Triclinic Hf2ZrSn3N8 from first principles

Hf2ZrSn3N8 was modelled from Hf3Si3N8 (R3; itself made from Si3N4 by substitution) by replacing 33.3% of the Hf by Zr in an ordered pattern, then replacing Si by Sn.

Method
The geometry is from PBEsol (our DFT code, 420 eV cutoff). Single-point runs followed with the hybrid HSE06@PBE (GPAW). Values from the machine-learned potential MACE-MPA-0 follow a separate relaxation.

Computing times, on virtual CPUs of a shared Intel Xeon (Granite Rapids) server
Method | k-points | One run
PBEsol (our DFT code) | 5×5×5 | 3.6 min on 2 CPUs
r2SCAN+D3(BJ)-ATM (our DFT code) | 5×5×5 | 6.5 min on 1 CPU
HSE06@PBE (GPAW) | 3×3×3 | not given
MACE-MPA-0 | n/a | under 1 s on 1 CPU
One run is the wall time to compute the 14-atom cell from scratch, at fixed geometry with those k-points, plus any analysis of its bands, orbitals and charges, which differs between methods.

Structure
The crystal is triclinic (P1). Its primitive cell in POSCAR format:
Hf2ZrSn3N8
1.0
5.3111 -3.0674 -2.1746
-5.3118 -3.0566 -2.189
-0.0098 6.1289 -2.1851
N Sn Zr Hf
8 3 1 2
Direct
0.9957 0.5001 0.5381
0.4662 0.4663 0.4652
0.4956 0.0401 0.9976
0.0427 0 0.5038
0.5048 0.5437 0.9968
0.5392 0.9955 0.4993
0.0005 0.5017 0.04
0.9593 0.9583 0.9618
0.3738 0.6221 0.2435
0.2458 0.3728 0.6219
0.6203 0.2444 0.3709
0.7527 0.1272 0.8759
0.8798 0.7549 0.1314
0.1236 0.8729 0.7539

Properties
Property | Method and value
Band gap (eV) | PBEsol gives 1.10, HSE06@PBE gives 2.22
Formation energy (eV/atom) | PBEsol gives −0.599, MACE-MPA-0 gives −0.577
Volume per atom (Å³) | PBEsol gives 15.22, MACE-MPA-0 gives 15.54
Bulk modulus (GPa) | MACE-MPA-0 gives 75

In PBEsol the gap is indirect; the valence edge is mainly N p; the conduction edge is mainly N s and Sn s. In VASP, PBEsol gives a formation energy of −0.654 eV/atom.

Stability
At 0 K, MACE-MPA-0 finds no imaginary vibration at the zone centre.